Relaxed structures from a DFT study of interstitial B in Te (P3121)

They can include metastable forms and reference structures, such as a clean host or a free molecule. Learned potentials proposed many of the starting structures, and made any amorphous part.

A periodic cell (BTe117, atomic moments summing to 0.6 μB), relaxed in r2SCAN+rVV10:
118
Lattice="11.1806 11.6192 5.9455 -11.1806 11.6192 -5.9455 -6.7084 11.6192 11.8911" pbc="T T T"
Te -9.793 11.652 -3.888
Te -4.99 8.862 -1.964
Te -7.233 12.636 -1.978
Te -9.511 16.507 -1.98
Te -5.057 16.523 -2
Te -0.206 22.152 -0.109
Te -5.053 6.747 -0.005
Te -0.571 6.721 -0.006
Te -7.279 10.577 0.03
Te -2.772 10.612 0.032
Te -0.566 14.441 -0.017
Te -9.537 14.454 0.016
Te -5.064 14.465 -0.021
Te -11.724 18.312 0.026
Te -2.805 18.318 0.003
Te -7.288 18.38 -0.016
Te -14.273 19.246 1.806
Te -0.995 3.858 1.97
Te 3.456 3.872 1.976
Te -3.245 7.746 1.955
Te 1.21 7.747 1.984
Te -5.497 11.649 1.978
Te -1.005 11.635 2.038
Te 3.439 11.634 2.003
Te -12.216 15.485 1.996
Te -7.742 15.526 1.986
Te -3.26 15.506 1.955
Te 1.218 15.506 1.957
Te -9.955 19.385 2.021
Te -1.027 19.366 1.995
Te -5.524 19.462 1.954
Te -3.284 23.232 1.958
Te 3.491 19.43 2.166
Te -2.778 4.895 3.94
Te -5.037 8.751 3.929
Te 3.869 8.82 3.945
Te -7.331 12.724 3.895
Te -0.583 16.522 3.927
Te -5.037 16.633 3.86
Te -7.309 20.447 3.944
Te -0.53 24.253 3.949
Te -0.571 8.779 3.969
Te -2.849 12.683 3.967
Te 1.654 12.686 3.976
Te 6.132 12.667 3.954
Te -9.531 16.539 3.977
Te 3.872 16.536 3.992
Te -11.804 20.367 3.98
Te -2.846 20.392 3.968
Te -5.037 24.296 3.953
Te 1.632 20.411 4.077
Te -14.268 21.975 5.816
Te -2.845 10.585 5.903
Te 6.116 10.59 5.931
Te -7.291 10.711 5.879
Te -0.633 14.443 5.901
Te -9.564 14.466 5.95
Te -5.149 14.547 5.886
Te -2.863 18.323 5.931
Te -7.294 18.351 5.926
Te -5.061 22.236 5.945
Te -7.282 26.048 5.936
Te -2.79 26.068 5.933
Te 1.64 10.62 5.955
Te 3.882 14.465 5.967
Te 8.363 14.472 5.954
Te -11.777 18.327 5.985
Te 1.594 18.294 5.987
Te -9.545 22.221 5.981
Te -0.62 22.203 5.95
Te -5.52 12.04 7.718
Te -1.108 11.581 7.922
Te 3.402 11.651 7.945
Te 1.121 15.448 7.92
Te -3.306 15.463 7.906
Te 5.666 15.517 7.942
Te -9.965 19.382 7.936
Te -5.511 19.373 7.911
Te -1.089 19.358 7.924
Te -7.71 23.241 7.944
Te -3.276 23.247 7.94
Te 1.164 23.24 7.929
Te -10.026 27.065 7.898
Te -5.521 27.106 7.924
Te -7.796 15.535 7.952
Te 3.38 19.339 7.956
Te -12.105 23.256 8.032
Te -7.241 12.811 9.783
Te -2.923 12.528 9.899
Te 1.609 12.651 9.932
Te -0.73 16.379 9.872
Te -5.059 16.535 9.898
Te 3.851 16.513 9.912
Te -9.572 16.569 9.947
Te 1.589 20.348 9.928
Te -7.277 20.414 9.911
Te -2.855 20.403 9.906
Te -9.453 24.298 9.95
Te -5.061 24.29 9.926
Te -0.608 24.276 9.921
Te -7.326 28.107 9.891
Te -2.816 28.166 9.909
B -5.031 32.524 11.131
Te 1.399 18.175 11.793
Te 6.176 18.269 11.794
Te -0.665 14.321 11.924
Te -5.038 14.477 11.878
Te -2.868 18.331 11.883
Te -5.06 22.223 11.917
Te -0.616 22.196 11.898
Te -2.83 26.097 11.893
Te -5.008 30.443 11.971
Te 3.208 19.17 13.736
Te -1.076 19.36 13.86
Te 1.182 23.246 13.853
Te -1.058 27.134 13.893
Te 5.848 20.551 14.919
Te 1.649 20.327 15.808

A periodic cell (BTe117, charge +2, atomic moments summing to 0.5 μB), relaxed in r2SCAN+rVV10:
118
Lattice="11.1806 11.6192 5.9455 -11.1806 11.6192 -5.9455 -6.7084 11.6192 11.8911" pbc="T T T"
Te -9.731 11.407 -4.178
Te -5.081 8.724 -2.004
Te -5.075 16.555 -1.992
Te -7.363 12.547 -1.859
B -9.335 13.23 -1.236
Te -5.098 6.68 -0.005
Te -0.636 6.702 -0.02
Te -2.862 10.551 -0.004
Te -5.074 14.473 -0.022
Te -0.625 14.465 -0.009
Te -11.779 18.386 -0.037
Te -7.254 18.425 0
Te -2.854 18.37 0.021
Te -0.568 22.191 -0.037
Te -7.317 10.4 0.11
Te -9.636 14.94 0.052
Te 1.157 7.834 1.927
Te -3.258 15.465 1.941
Te -9.942 19.352 1.922
Te -1.084 3.933 1.977
Te 3.394 3.953 1.968
Te -3.324 7.737 1.97
Te -5.543 11.567 1.997
Te -1.072 11.616 1.955
Te 3.402 11.636 1.959
Te -12.378 15.535 2.022
Te 1.164 15.495 1.976
Te 3.428 19.304 1.967
Te -14.506 19.357 1.97
Te -5.493 19.416 1.98
Te -1.047 19.375 1.996
Te -3.356 23.263 2.006
Te -7.528 15.56 2.093
Te 1.646 5.286 3.766
Te -0.644 8.846 3.942
Te -2.848 12.648 3.937
Te 1.612 12.672 3.942
Te -5.086 16.473 3.942
Te -11.751 20.343 3.912
Te -0.065 24.162 3.949
Te -2.87 4.921 3.961
Te -5.104 8.766 3.959
Te 3.902 8.88 3.96
Te -7.309 12.624 3.978
Te 6.092 12.683 3.957
Te -9.457 16.512 3.977
Te -0.62 16.522 3.965
Te 3.846 16.511 3.956
Te 1.662 20.315 3.976
Te -7.33 20.381 3.992
Te -2.827 20.412 3.978
Te -5.126 24.282 3.982
Te -13.932 22.099 5.781
Te -2.856 10.565 5.905
Te 1.614 10.601 5.926
Te 6.082 10.616 5.942
Te -0.625 14.436 5.933
Te 3.848 14.44 5.942
Te -11.775 18.282 5.907
Te -2.849 18.338 5.946
Te -7.342 26.067 5.948
Te -2.861 26.085 5.929
Te -5.088 14.398 5.955
Te -9.521 14.459 5.955
Te 8.345 14.462 5.963
Te -7.299 18.312 5.964
Te 1.63 18.263 5.958
Te -9.595 22.205 5.975
Te -5.093 22.203 5.957
Te -0.557 22.012 6.091
Te -11.981 23.05 7.582
Te -5.543 11.611 7.909
Te -1.057 11.598 7.867
Te 3.364 11.62 7.932
Te 1.164 15.448 7.926
Te -7.75 15.49 7.943
Te -3.308 15.474 7.927
Te 5.632 15.477 7.922
Te -10.002 19.301 7.911
Te -1.054 19.342 7.945
Te 3.418 19.314 7.94
Te -5.522 19.367 7.941
Te -3.288 23.234 7.907
Te -10.02 27.106 7.917
Te -5.563 27.116 7.917
Te 1.174 23.204 7.96
Te -7.729 23.26 7.985
Te -2.838 12.651 9.83
Te -7.304 12.668 9.902
Te 1.572 12.712 9.883
Te -9.55 16.53 9.919
Te -5.079 16.541 9.915
Te -0.633 16.54 9.904
Te 3.845 16.509 9.906
Te -7.327 20.396 9.905
Te -2.841 20.425 9.919
Te 1.611 20.392 9.918
Te -9.571 24.244 9.915
Te -5.104 24.293 9.856
Te -0.615 24.283 9.907
Te -7.35 28.156 9.901
Te -2.947 28.18 9.938
Te -5.106 32.015 9.901
Te -5.054 14.481 11.885
Te -0.619 14.456 11.876
Te 1.609 18.328 11.909
Te 6.066 18.32 11.891
Te -2.821 18.355 11.898
Te -5.082 22.22 11.855
Te -0.602 22.225 11.892
Te 3.84 22.177 11.895
Te -2.872 26.086 11.896
Te -5.121 29.946 11.904
Te -1.036 19.388 13.875
Te 3.388 19.37 13.885
Te 1.177 23.256 13.872
Te -1.074 27.106 13.862
Te 1.615 20.438 15.868

A periodic cell (BTe54, charge +3), relaxed in r2SCAN+rVV10:
55
Lattice="-13.4167 0 0 -6.7084 -11.6192 0 -6.7084 3.8731 11.8911" pbc="T T T"
Te -7.383 -5.125 0.137
Te -9.607 -0.599 0.139
Te -11.698 -5.172 0.201
Te -14.556 -3.893 1.941
Te -3.279 -0.01 1.923
Te -16.707 -7.764 1.972
Te -7.76 -7.773 1.996
Te -12.212 -7.662 1.967
Te -9.922 -3.92 2.014
Te -5.553 -3.923 1.955
Te -12.459 -0.039 1.976
Te -7.478 0.114 2.109
Te -9.506 1.163 3.844
Te -18.49 -6.714 3.944
Te -9.532 -6.683 3.95
Te -14.056 -6.605 3.928
Te -16.299 -2.864 3.901
Te -11.775 -2.88 3.924
Te -14.111 1.021 3.946
Te -5.062 1.025 3.92
Te -7.269 -2.836 3.991
Te -14.03 -1.233 5.843
Te -18.497 -8.819 5.904
Te -9.558 -8.774 5.947
Te -14.055 -8.722 5.925
Te -16.299 -4.988 5.938
Te -11.849 -5.03 5.921
Te -9.659 -1.038 5.907
Te -20.719 -4.958 5.953
Te -18.489 -1.127 5.983
Te -12.045 -0.237 7.547
Te -16.476 -0.177 7.721
Te -21.169 -7.724 7.903
Te -16.707 -7.735 7.912
Te -12.304 -7.683 7.923
Te -18.901 -3.855 7.918
Te -14.46 -3.942 7.898
Te -10.002 -3.92 7.891
Te -7.896 0.041 7.93
Te -22.939 -6.416 9.668
Te -18.476 -6.651 9.85
Te -14.078 -6.657 9.865
Te -16.215 -2.909 9.875
Te -11.797 -2.874 9.862
Te -20.685 -2.777 9.868
Te -18.001 0.948 9.896
Te -9.657 1.024 9.855
Te -14.066 0.906 9.985
B -16.05 1.606 10.654
Te -20.718 -4.855 11.838
Te -7.425 2.778 11.836
Te -16.291 -4.985 11.879
Te -11.83 -4.941 11.871
Te -9.649 -1.109 11.882
Te -11.82 2.86 11.876

A periodic cell (BTe117, charge +1), relaxed in r2SCAN+rVV10:
118
Lattice="11.1806 11.6192 5.9455 -11.1806 11.6192 -5.9455 -6.7084 11.6192 11.8911" pbc="T T T"
Te -10.055 11.589 -3.977
Te -5.088 8.815 -2.021
Te -7.346 12.648 -1.992
Te -9.65 16.418 -2.042
Te -5.097 16.507 -2
Te -7.51 18.2 -0.11
Te -2.771 18.283 -0.1
Te -0.618 22.214 -0.053
Te -5.067 6.723 -0.036
Te -0.63 6.702 -0.018
Te -7.327 10.586 -0.01
Te -2.842 10.602 -0.011
Te -9.608 14.377 -0.006
Te -5.058 14.422 -0.03
Te -0.573 14.43 -0.033
Te -11.819 18.331 -0.02
Te -5.734 19.217 1.843
Te -0.863 19.267 1.795
Te -3.278 23.66 1.76
Te -1.079 3.84 1.946
Te 3.369 3.833 1.945
Te -7.796 15.459 1.931
Te -3.285 7.745 1.954
Te 1.145 7.738 1.975
Te -5.514 11.594 1.953
Te -1.058 11.623 1.981
Te 3.387 11.617 1.971
Te -12.211 15.497 1.965
Te -3.297 15.476 1.957
Te 1.184 15.47 1.977
Te -14.46 19.359 1.98
Te -10.03 19.361 1.959
Te 3.445 19.372 2.004
Te -3.063 20.635 3.065
Te -5.014 24.456 3.823
Te -2.83 4.916 3.939
Te -7.327 12.633 3.933
Te 6.076 12.73 3.88
Te -9.54 16.529 3.931
Te -5.092 16.494 3.927
Te -0.592 16.522 3.946
Te -11.799 20.432 3.931
Te -7.296 20.353 3.921
Te -5.064 8.774 3.951
Te -0.63 8.786 3.953
Te 3.826 8.752 3.963
Te 1.618 12.649 3.967
Te -2.859 12.654 3.957
Te 3.868 16.529 3.961
Te 1.615 20.362 3.966
Te -0.686 24.17 3.954
B -2.823 20.94 5.222
Te -7.297 10.581 5.946
Te -2.852 10.59 5.946
Te 1.621 10.569 5.942
Te 6.12 10.712 5.87
Te -5.07 14.448 5.905
Te -9.546 14.47 5.911
Te -0.608 14.466 5.932
Te 3.835 14.453 5.931
Te 8.27 14.551 5.864
Te -7.288 18.32 5.931
Te -11.784 18.37 5.915
Te -0.789 22.021 5.868
Te -14.035 22.226 5.932
Te -9.558 22.198 5.918
Te -4.684 22.179 5.853
Te -7.303 26.063 5.94
Te -2.813 26.102 5.926
Te 1.637 18.317 5.967
Te -2.754 18.85 6.02
Te -5.524 11.628 7.944
Te -1.061 11.625 7.922
Te 3.41 11.627 7.9
Te -7.746 15.511 7.887
Te -3.287 15.502 7.876
Te 1.167 15.502 7.925
Te 5.61 15.513 7.936
Te -10.008 19.443 7.88
Te -5.523 19.362 7.932
Te 3.451 19.358 7.923
Te -7.785 23.213 7.897
Te -12.26 23.251 7.919
Te -10.011 27.113 7.917
Te -5.487 27.084 7.901
Te 1.244 23.241 8.022
Te -3.117 23.289 8.026
Te -0.976 19.446 8.111
Te -9.53 16.639 9.789
Te -7.339 12.687 9.891
Te -2.85 12.675 9.897
Te 1.636 12.655 9.881
Te -5.077 16.52 9.855
Te -0.618 16.518 9.911
Te 3.832 16.541 9.934
Te -7.33 20.385 9.907
Te 1.711 20.418 9.937
Te -9.535 24.283 9.889
Te -5.048 24.258 9.894
Te -0.558 24.258 9.926
Te -7.271 28.12 9.869
Te -2.818 28.122 9.9
Te -5.07 32.015 9.901
Te -2.859 20.412 10.016
Te -5.11 14.441 11.831
Te -0.615 14.444 11.881
Te -2.88 18.297 11.92
Te 1.654 18.322 11.889
Te 6.126 18.326 11.879
Te -5.112 22.194 11.89
Te -0.601 22.179 11.917
Te -2.843 26.067 11.894
Te -5.045 29.923 11.9
Te 3.461 19.351 13.843
Te -1.092 19.344 13.885
Te 1.19 23.266 13.851
Te -1.045 27.139 13.861
Te 1.662 20.374 15.804

A periodic cell (BTe54, charge +1), relaxed in r2SCAN+rVV10:
55
Lattice="-13.4167 0 0 -6.7084 -11.6192 0 -6.7084 3.8731 11.8911" pbc="T T T"
Te -14.074 -8.796 0.012
Te -2.933 -4.803 0.014
Te -9.583 -1.211 0.019
Te -18.534 -8.837 0.086
Te -11.798 -4.923 0.074
Te -5.444 -3.879 1.763
Te -7.651 -0.038 1.806
Te -9.841 -3.923 1.905
Te -16.738 -7.718 2.044
Te -12.277 -7.688 1.973
Te -7.784 -7.717 1.956
Te -14.571 -3.719 1.998
Te -12.29 0.059 1.975
Te -3.316 0.07 1.953
Te -9.55 -6.691 3.916
Te -18.523 -6.623 3.905
Te -14.024 -6.634 3.928
Te -16.351 -2.749 3.918
Te -7.427 -2.639 3.93
Te -9.437 0.549 3.902
Te -14.075 1.121 3.898
Te -5.09 1.132 3.894
Te -11.342 -2.781 4.048
B -9.444 -1.564 4.636
Te -14.074 -8.789 5.933
Te -9.588 -8.802 5.926
Te -18.554 -8.74 5.906
Te -16.352 -4.885 5.932
Te -7.428 -4.8 5.923
Te -14.099 -1.019 5.9
Te -5.157 -0.945 5.944
Te -11.799 -5.147 6.084
Te -9.524 -1.401 6.845
Te -21.212 -7.724 7.894
Te -16.786 -7.676 7.89
Te -12.288 -7.72 7.918
Te -19.064 -3.769 7.884
Te -14.565 -3.821 7.901
Te -16.701 0.062 7.904
Te -12.396 0.062 7.906
Te -7.538 0.324 7.996
Te -10.056 -4.299 8.112
Te -18.52 -6.6 9.844
Te -14.111 1.153 9.841
Te -23.039 -6.803 9.902
Te -14.068 -6.608 9.873
Te -11.803 -2.908 9.949
Te -20.759 -2.785 9.919
Te -16.301 -2.775 9.863
Te -18.43 1.105 9.913
Te -9.55 1.213 9.86
Te -14.001 -1.066 11.814
Te -11.81 2.871 11.806
Te -16.297 -4.905 11.879
Te -7.383 2.907 11.881

A periodic cell (BTe117, charge +1), relaxed in r2SCAN+rVV10:
118
Lattice="11.1806 11.6192 5.9455 -11.1806 11.6192 -5.9455 -6.7084 11.6192 11.8911" pbc="T T T"
Te -10.01 11.619 -3.958
Te -9.537 16.54 -1.993
Te -5.038 16.511 -2.011
Te -5.039 8.619 -1.929
Te -7.459 12.752 -1.912
Te -7.239 18.322 -0.067
Te -0.616 6.679 0
Te -7.316 10.611 -0.013
Te -2.804 10.606 0.025
Te -9.585 14.512 0.027
Te -5.063 14.461 -0.019
Te -0.578 14.483 0.027
Te -11.733 18.349 -0.009
Te -2.839 18.331 0.02
Te -0.581 22.178 0.002
Te -5.06 6.616 0.07
Te -9.784 19.298 1.847
Te -5.436 19.319 1.853
Te -1.027 3.837 2.006
Te 3.432 3.864 1.978
Te -3.266 7.727 2.001
Te 1.18 7.743 1.951
Te -5.526 11.622 1.967
Te -1.043 11.64 2.004
Te 3.443 11.632 1.951
Te -12.223 15.506 1.99
Te -7.738 15.486 1.976
Te -3.283 15.482 1.982
Te 1.191 15.521 2.008
Te 3.428 19.348 1.993
Te -14.487 19.391 1.995
Te -1.033 19.358 2.009
Te -3.251 23.136 2.003
Te -0.599 8.78 3.944
Te 3.911 8.78 3.889
Te 1.658 12.69 3.922
Te -5.076 16.525 3.95
Te -9.407 23.726 3.873
Te -5.041 24.225 3.948
Te -2.8 4.902 3.99
Te -5.067 8.774 3.961
Te -7.306 12.64 3.952
Te 6.153 12.618 3.959
Te -2.845 12.664 3.973
Te -9.516 16.487 3.969
Te -0.605 16.51 4.004
Te 3.87 16.533 3.99
Te -11.345 20.413 4.022
Te -2.85 20.352 3.977
Te 1.64 20.373 3.974
Te -7.447 20.534 4.021
Te -0.613 24.256 3.978
B -9.473 21.639 4.665
Te 1.678 10.567 5.815
Te 6.191 10.506 5.913
Te -7.294 10.586 5.94
Te -2.834 10.603 5.935
Te -9.523 14.429 5.938
Te -5.086 14.471 5.949
Te 3.908 14.457 5.945
Te -7.362 18.395 5.938
Te -7.257 26.087 5.947
Te 8.385 14.318 6.047
Te -0.562 14.446 5.97
Te -11.712 18.158 6.041
Te -2.85 18.298 5.96
Te 1.644 18.305 5.953
Te -13.978 22.239 5.969
Te -5.078 22.209 5.961
Te -0.596 22.185 5.952
Te -2.818 26.079 5.961
Te -9.705 21.918 6.827
Te 3.554 11.513 7.73
Te -5.521 11.619 7.93
Te -1.01 11.603 7.901
Te -7.76 15.478 7.92
Te -3.287 15.476 7.93
Te 5.715 15.451 7.927
Te -1.06 19.34 7.922
Te -5.564 19.365 7.927
Te 3.432 19.363 7.92
Te -3.245 23.22 7.904
Te 1.188 23.239 7.927
Te -9.966 27.088 7.89
Te -5.516 27.139 7.926
Te 1.219 15.46 7.955
Te -12.382 23.352 8.034
Te -9.979 18.904 8.12
Te -7.55 23.339 8.083
Te -7.31 12.63 9.922
Te -2.784 12.635 9.899
Te -5.071 16.492 9.909
Te -0.569 16.493 9.908
Te 3.927 16.536 9.916
Te -7.311 20.376 9.942
Te -2.837 20.369 9.897
Te 1.65 20.388 9.9
Te -5.029 24.294 9.891
Te -0.598 24.254 9.906
Te -7.31 28.154 9.933
Te -2.846 28.164 9.9
Te -5.074 32.028 9.922
Te -9.576 16.389 9.958
Te -9.46 24.311 9.987
Te -5.062 14.438 11.89
Te -0.573 14.44 11.873
Te -2.837 18.313 11.869
Te 1.668 18.315 11.869
Te 6.127 18.337 11.879
Te -5.062 22.216 11.88
Te -0.588 22.188 11.873
Te -2.864 26.093 11.867
Te -5.063 29.962 11.901
Te -1.019 19.335 13.819
Te 3.444 19.342 13.854
Te 1.21 23.21 13.856
Te -1.08 27.094 13.852
Te 1.657 20.379 15.842

A periodic cell (BTe54, charge +1), relaxed in r2SCAN+rVV10:
55
Lattice="-13.4167 0 0 -6.7084 -11.6192 0 -6.7084 3.8731 11.8911" pbc="T T T"
Te -11.732 -4.933 0.007
Te -14.022 -1.137 0.003
Te -7.239 -5.052 0.079
Te -3.248 -0.009 1.919
Te -7.77 0.108 1.875
Te -7.816 -7.829 2.002
Te -12.168 -7.677 1.958
Te -16.575 -7.617 1.982
Te -14.387 -3.815 1.958
Te -9.913 -3.823 1.995
Te -5.473 -3.775 2.018
Te -12.203 -0.007 1.959
Te -18.397 -6.453 3.832
Te -5.129 0.945 3.835
Te -13.966 -6.634 3.889
Te -16.174 -2.762 3.899
Te -11.72 -2.798 3.9
Te -7.287 -2.765 3.923
Te -13.95 1.01 3.932
Te -9.518 1.054 3.853
Te -9.563 -6.846 3.974
Te -9.94 -9.2 5.651
Te -14.072 -8.798 5.889
Te -11.783 -4.921 5.918
Te -16.159 -4.85 5.941
Te -5.247 -1.328 5.871
Te -13.999 -1.1 5.932
Te -9.505 -1.075 5.874
Te -18.493 -8.477 6.056
Te -20.492 -5.216 6.285
B -19.992 -7.201 7.096
Te -16.793 -0.101 7.839
Te -12.288 -7.76 7.864
Te -9.969 -3.876 7.893
Te -14.394 -3.794 7.93
Te -12.192 -0.026 7.913
Te -7.725 0.003 7.864
Te -21.62 -8.294 8.023
Te -16.466 -7.566 8.037
Te -18.699 -3.74 8.019
Te -18.416 -6.644 9.838
Te -11.682 -2.774 9.841
Te -18.455 1.012 9.836
Te -9.457 1.036 9.833
Te -14.008 -6.711 9.857
Te -20.615 -2.755 9.87
Te -16.185 -2.748 9.881
Te -13.949 0.848 9.941
Te -23.121 -6.588 9.954
Te -16.326 2.843 11.837
Te -16.286 -4.972 11.89
Te -25.062 -4.91 11.856
Te -20.685 -4.892 11.887
Te -22.9 -1.064 11.853
Te -11.784 2.782 11.87

A periodic cell (BTe117, charge -1), relaxed in r2SCAN+rVV10:
118
Lattice="11.1806 11.6192 5.9455 -11.1806 11.6192 -5.9455 -6.7084 11.6192 11.8911" pbc="T T T"
Te -10.022 11.589 -3.958
Te -5.067 8.745 -1.962
Te -7.33 12.646 -1.965
Te -5.089 16.517 -1.963
Te -9.652 16.714 -2.024
Te -5.033 6.702 0.035
Te -0.616 6.734 0.023
Te -7.32 10.581 0.033
Te -2.849 10.659 -0.012
Te -5.074 14.44 0.014
Te -0.667 14.422 0.036
Te -7.304 18.325 0.041
Te -2.839 18.323 -0.009
Te -0.613 22.189 0.008
Te -9.78 14.724 0.159
Te -11.832 17.92 0.187
B -11.799 15.759 0.836
Te -1.038 3.847 1.888
Te -1.071 11.8 1.922
Te 3.345 3.898 2.01
Te -3.224 7.836 1.999
Te -5.526 11.611 2.005
Te 3.392 11.578 1.992
Te -3.269 15.529 1.966
Te 1.122 15.505 2.021
Te -10.052 19.237 1.992
Te -14.486 19.3 1.974
Te 3.374 19.346 1.981
Te -5.516 19.369 2.001
Te -1.099 19.381 2.002
Te -3.326 23.247 2.038
Te 1.097 7.781 2.057
Te -7.664 15.609 2.108
Te -11.987 15.332 2.999
Te -2.823 4.945 3.812
Te -0.713 8.954 3.924
Te 1.59 12.651 3.946
Te -2.85 12.761 3.909
Te -5.074 8.781 3.961
Te 3.855 8.764 3.99
Te 6.076 12.626 3.984
Te -7.289 12.659 3.991
Te 3.804 16.513 4.018
Te -5.03 16.559 3.962
Te -0.661 16.56 3.984
Te -11.791 20.324 3.976
Te -7.315 20.417 3.964
Te -2.876 20.428 3.996
Te 1.618 20.414 3.959
Te -5.102 24.297 4.014
Te -0.612 24.322 3.981
Te -9.163 16.743 4.171
Te 1.479 10.478 5.849
Te -2.814 10.588 5.875
Te 8.327 14.387 5.926
Te -14.008 22.194 5.946
Te -2.418 26.336 5.918
Te 6.099 10.569 5.988
Te -0.631 14.449 5.958
Te 3.807 14.393 5.977
Te -9.44 14.529 6.015
Te -5.053 14.461 5.974
Te -11.772 18.303 6.003
Te -7.196 18.346 5.996
Te 1.619 18.337 5.957
Te -2.841 18.354 5.993
Te -9.577 22.195 5.952
Te -5.064 22.22 5.983
Te -0.609 22.223 5.972
Te -7.335 26.067 5.958
Te 3.32 11.533 7.888
Te -5.502 11.603 7.926
Te -1.05 11.584 7.886
Te 5.619 15.439 7.924
Te 1.164 15.47 7.934
Te 3.436 19.358 7.92
Te -12.249 23.234 7.932
Te -7.764 23.245 7.911
Te -10.017 27.103 7.922
Te -5.547 27.095 7.941
Te -7.692 15.514 8.002
Te -3.275 15.501 7.951
Te -9.972 19.344 7.953
Te -5.432 19.43 8.036
Te -1.021 19.359 7.976
Te -3.277 23.212 7.967
Te 1.129 23.205 8.01
Te -2.823 12.641 9.892
Te 1.592 12.626 9.881
Te -7.276 12.652 9.908
Te -9.554 16.509 9.926
Te -0.605 16.529 9.922
Te 3.853 16.522 9.893
Te -5.062 16.566 9.923
Te -7.304 20.439 9.931
Te 1.653 20.374 9.925
Te -5.092 24.228 9.917
Te -9.561 24.317 9.868
Te -7.329 28.15 9.894
Te -5.086 32.058 9.87
Te -2.75 20.393 9.993
Te -0.653 24.008 10.079
Te -3.088 28.243 10.098
Te -5.063 14.44 11.893
Te -0.619 14.443 11.9
Te 1.658 18.293 11.91
Te 6.097 18.298 11.873
Te -5.103 22.148 11.912
Te 3.856 22.188 11.91
Te -5.166 29.967 11.877
Te -2.82 18.264 11.959
Te -0.585 21.927 12.019
Te -2.959 26.073 12
Te 3.429 19.392 13.872
Te 1.162 23.23 13.899
Te -1.136 27.096 13.926
Te -1.059 19.23 13.967
Te 1.64 20.42 15.844

A periodic cell (BTe54, charge -1), relaxed in r2SCAN+rVV10:
55
Lattice="-13.4167 0 0 -6.7084 -11.6192 0 -6.7084 3.8731 11.8911" pbc="T T T"
Te -9.507 -8.854 0.034
Te -5.09 -8.788 0.002
Te -2.924 -4.952 0.008
Te -13.992 -1.103 0.001
Te -5.069 -0.974 0.054
Te -9.466 -1.606 0.249
Te -5.582 -3.893 1.835
B -8.165 -1.118 1.899
Te -12.229 -7.65 1.956
Te -7.747 -7.739 2.019
Te -16.821 -7.613 2.022
Te -10.056 -4.156 2.003
Te -14.514 -3.886 1.967
Te -12.209 -0.002 2.004
Te -3.145 0.002 2.041
Te -14.303 -10.728 2.408
Te -7.54 -2.579 3.489
Te -13.985 -6.662 3.93
Te -16.25 -2.851 3.942
Te -11.768 -2.916 3.927
Te -9.493 -6.755 3.999
Te -18.619 -6.529 3.977
Te -13.977 1.036 3.958
Te -16.559 -10.232 4.112
Te -4.627 1.096 4.115
Te -9.565 -0.88 5.91
Te -18.606 -8.724 5.977
Te -13.968 -8.738 5.967
Te -20.825 -5.058 5.971
Te -16.268 -4.961 5.959
Te -11.748 -4.957 5.97
Te -18.529 -1.185 5.989
Te -13.991 -1.135 5.954
Te -22.86 -9.012 6.074
Te -19.006 -3.881 7.838
Te -14.43 -3.879 7.929
Te -9.875 -3.92 7.903
Te -12.191 -0.026 7.891
Te -7.809 0.104 7.928
Te -16.688 -7.694 7.966
Te -12.15 -7.741 7.961
Te -16.765 -0.147 7.97
Te -21.166 -7.806 8.111
Te -20.783 -2.827 9.79
Te -11.709 -2.846 9.825
Te -14.004 1.009 9.826
Te -13.94 -6.709 9.886
Te -18.398 -6.636 9.93
Te -16.232 -2.872 9.877
Te -18.558 0.932 9.871
Te -9.586 1.117 9.884
Te -22.882 -6.959 10.109
Te -14.043 -1.175 11.82
Te -20.829 -4.886 11.858
Te -18.648 -1.233 11.851

A periodic cell (BTe54, charge -3), relaxed in r2SCAN+rVV10:
55
Lattice="-13.4167 0 0 -6.7084 -11.6192 0 -6.7084 3.8731 11.8911" pbc="T T T"
Te -9.552 -0.938 0.013
Te -18.424 -8.83 0.058
Te -13.984 -0.931 0.071
Te -5.549 -1.58 0.54
Te -5.506 -4.891 1.584
Te -7.896 -7.907 1.939
Te -12.229 -7.692 1.952
Te -9.946 -3.799 2
Te -14.29 -3.735 1.984
Te -7.606 0.218 1.996
Te -16.634 -7.793 2.072
B -6.04 -2.909 2.133
Te -12.035 0.127 2.11
Te -3.079 0.102 2.107
Te -16.189 -2.828 3.848
Te -7.309 -2.372 3.812
Te -9.549 -6.771 3.922
Te -13.954 -6.643 3.936
Te -5.016 1.113 3.9
Te -18.565 -6.772 3.976
Te -11.677 -2.788 3.988
Te -13.861 1.155 4.012
Te -9.549 1.241 4.006
Te -7.294 -4.646 5.677
Te -14.085 -8.786 5.908
Te -16.309 -5.076 5.923
Te -5.108 -0.98 5.94
Te -18.638 -8.951 6.008
Te -22.96 -8.778 5.983
Te -11.745 -4.942 6.002
Te -14.058 -1.143 5.992
Te -9.643 -0.902 6.031
Te -18.936 -3.788 7.779
Te -14.582 -3.921 7.891
Te -9.858 -3.818 7.941
Te -7.772 0.212 7.907
Te -21.047 -7.688 7.972
Te -16.756 -7.698 7.997
Te -12.188 -7.648 7.972
Te -12.296 -0.117 7.987
Te -16.685 0.087 7.966
Te -16.51 -3.072 9.792
Te -20.634 -2.684 9.774
Te -18.565 -6.785 9.925
Te -22.875 -6.652 9.882
Te -13.973 -6.633 9.92
Te -11.665 -2.888 9.886
Te -14.159 0.71 9.948
Te -18.475 1.151 9.883
Te -9.528 1.222 9.895
Te -14.458 -1.608 11.671
Te -22.557 -0.946 11.778
Te -16.56 -5.388 11.887
Te -20.746 -4.877 11.861
Te -18.474 -0.99 11.88
